Monoclinic TaNbVO6 from first principles

This crystal was derived from Ta2VO6 (C2/m) by replacing 50% of the Ta by Nb in an ordered pattern.

VASP relaxed the cell in HSE06, with PBE PAW potentials (O, V_sv, Nb_sv, Ta_pv), a 520 eV cutoff, Gaussian smearing of 0.02 eV, 25% exact exchange screened at 0.2 1/Å, and energies, forces and stresses corrected to twice the k-points along each axis by r2SCAN's change. A copy was also relaxed with r2SCAN (VASP) and the machine-learned potential SevenNet-l3i5.

Computing times, on virtual CPUs of a shared Intel Xeon server
Method | k-points | One run
HSE06 (VASP) | 4×4×3 | not given
r2SCAN (VASP) | 8×8×5 | not given
rSCAN (VASP) | 8×8×5 | not given
Hartree-Fock (VASP) | 4×4×3 | not given
SevenNet-l3i5 | n/a | under 1 s on 1 CPU
PBEsol+DMFT (w2dynamics) | 10×10×10 | 26 min on 8 CPUs
One run is the wall time to compute the 9-atom cell from scratch, at fixed geometry with those k-points, plus any analysis of its bands, orbitals and charges, which differs between methods. Semilocal runs correct the energies, forces and stresses of HSE06 (VASP) and Hartree-Fock (VASP) for a coarse k-mesh, and a single run's time leaves them out. DMFT's k-points and times are for primitive cells, which can have fewer atoms, and one run covers its bands and all the iterations of its loop.

The HSE06 k-mesh is coarse, which can put its gap about 0.05 eV off. The spins were started parallel, and another order may lie lower.

The crystal is monoclinic (Cm). Its primitive cell in extended XYZ format, in Å:
9
Lattice="4.9363 -1.8674 0.0114 4.9363 1.8674 0.0114 -3.0288 0 6.1145" pbc="T T T"
O -1.951 0 4.289
O 8.794 0 1.839
O 1.683 0 2.669
O 5.175 0 3.472
O 0.725 0 5.493
O 6.106 0 0.626
V 0.009 0 0.008
Nb -0.149 0 3.926
Ta 6.981 0 2.226

Band gap (eV): HSE06 gives 2.18, r2SCAN gives 0.73
Formation energy (eV/atom): HSE06 gives −2.808, r2SCAN gives −2.842
Spin moment per atom (μB): HSE06 gives 0.33, r2SCAN gives 0.33
Volume per atom (Å³): HSE06 gives 12.54, r2SCAN gives 12.47, SevenNet-l3i5 gives 13.08
Bulk modulus (GPa): SevenNet-l3i5 gives 108

Hartree-Fock typically makes a semiconductor's gap 5.9 eV too wide. Hartree-Fock in the program VASP disagrees on the band gap, giving 12.04 eV. PBEsol in the program Quantum ESPRESSO disagrees on the band gap, giving 0.07 eV. Dynamical mean-field theory (PBEsol+DMFT in w2dynamics; U = 3.1 eV and J = 0.48 eV on Nb d; U = 5.8 eV and J = 0.64 eV on V d; a static U of 8 eV on O p) describes the paramagnet at 600 K. Such results depend on U and J, and a gap is typically 0.6 eV off. The paramagnet is an insulator, whose states are 91% V and Nb d just below the gap and 55% just above. It has a gap of about 2.4 eV and unscreened d moments of up to 3.0 μB.

At 0 K, SevenNet-l3i5 finds no imaginary vibration in a supercell of 72 atoms.